Computed properties of Pt2Ti3Si4 (P3m1)

Pt2Ti3Si4 was derived from Pt2Ni3Si4 (P3m1; itself made from NiSi2 by substitution) by replacing Ni by Ti.

The geometry is from r2SCAN (our DFT code, 500 eV cutoff) under symmetry constraints. Values from the hybrid HSE06 (our DFT code) and PBEsol (our DFT code) follow a separate relaxation.

Computing times, on virtual CPUs of a shared AMD EPYC server
Method | k-points | One run
r2SCAN (our DFT code) | 11×11×3 | 54 s on 1 CPU
r2SCAN (VASP) | 11×11×3 | not given
PBEsol (our DFT code) | 11×11×3 | 39 s on 1 CPU
mBEEF (VASP) | 11×11×3 | not given
r2SCAN+rVV10 (our DFT code) | 11×11×3 | 43 s on 1 CPU
HISS (our DFT code) | 10×10×3 | 80 s on 6 CPUs
HSE06 (our DFT code) | 10×10×3 | 62 s on 6 CPUs
One run is the wall time to compute the 9-atom cell from scratch, at fixed geometry with those k-points, plus any analysis of its bands, orbitals and charges, which differs between methods.

The cell's proportions changed by 35% as it relaxed. A machine-learned potential finds that this structure, once disturbed, distorts and gains at least 10 meV per atom. HSE06 tends to make a metal's bands too wide and its moments too large, so a GGA is often nearer to measurement. The density of states is a broadened average over interpolated bands, and can be 20% or more from the value at the Fermi level itself.

Formation energy (eV/atom): r2SCAN gives −0.494, HSE06 gives −0.505, PBEsol gives −0.501
Volume per atom (Å³): r2SCAN gives 16.57, HSE06 gives 16.35, PBEsol gives 16.11
Density of states at E_F (states/eV per atom): r2SCAN gives 0.82, HSE06 gives 0.64, PBEsol gives 0.85

It has no band gap in r2SCAN, and the states at the Fermi level are mainly Ti d. It has none in HISS or HSE06 either.

At 0 K, the machine-learned potential PET-OMat-S finds it unstable, with imaginary vibration in a supercell of 36 atoms (down to 54i cm⁻¹).

{"space_group": "P3m1 (No. 156)", "abc_angstrom": [3.529, 3.529, 13.833], "angles": [90, 90, 120], "sites": [["Si", "1c", 0.6667, 0.3333, 0.8789], ["Si", "1a", 0, 0, 0.7941], ["Si", "1c", 0.6667, 0.3333, 0.4573], ["Si", "1b", 0.3333, 0.6667, 0.1149], ["Ti", "1a", 0, 0, 0.9935], ["Ti", "1c", 0.6667, 0.3333, 0.6758], ["Ti", "1b", 0.3333, 0.6667, 0.3306], ["Pt", "1b", 0.3333, 0.6667, 0.546], ["Pt", "1a", 0, 0, 0.2089]]}